Crystal record: Ru4Pt3 (Imm2)

Ru4Pt3 was built from Rh4Pt3 (Imm2) by replacing Rh by Ru.

How was it computed?
The geometry is from PBEsol (VASP, 450 eV cutoff) under symmetry constraints. Values from the machine-learned potential PET-OMat-S follow a separate relaxation.

Computing times, on virtual CPUs of a shared Intel Xeon server
Method | k-points | One run
PBEsol (VASP) | 13×13×13 | 3 min on 8 CPUs
RPA@r2SCAN (VASP) | n/a | 4.2 h on 16 CPUs
PET-OMat-S | n/a | under 1 s on 1 CPU
One run is the wall time to compute the 7-atom cell from scratch, at fixed geometry with those k-points, plus any analysis of its bands, orbitals and charges, which differs between methods. The RPA's time for a cell covers about twenty starts of its program, on the primitive cell and several k-meshes, which count as one run.

The density of states is a broadened average over interpolated bands, and can be 20% or more from the value at the Fermi level itself.

Where are the atoms?
The crystal is orthorhombic, Imm2 (No. 44), with a = 2.697 Å, b = 3.827 Å, c = 19.015 Å. Its sites are Ru 2a (0, 0, 0.9982), 2a (0, 0, 0.8636), 2a (0, 0, 0.7192), 2a (0, 0, 0.4310); Pt 2a (0, 0, 0.5708), 2a (0, 0, 0.2912), 2a (0, 0, 0.1480).

What does the calculation predict?
Property | PBEsol | PET-OMat-S
Formation energy (eV/atom) | 0.025 | 0.033
Volume per atom (Å³) | 14.02 | 14.53
Bulk modulus (GPa) | n/a | 269
Density of states at E_F (states/eV per atom) | 1.07 | n/a

It has no band gap in PBEsol, and the states at the Fermi level are mainly Ru d and Pt d.

What is known of its stability?
At 0 K, PET-OMat-S finds no imaginary vibration in a supercell of 56 atoms. In PBEsol it is unstable against its elements. The RPA's numerical error is about 5 meV per atom in a crystal with a clear gap and 15 in one without, or at times three times that, so it doesn't resolve smaller differences. In RPA@r2SCAN (VASP), at the PBEsol geometry and so with some strain energy, this crystal's formation energy from the elements is 0.027 eV/atom.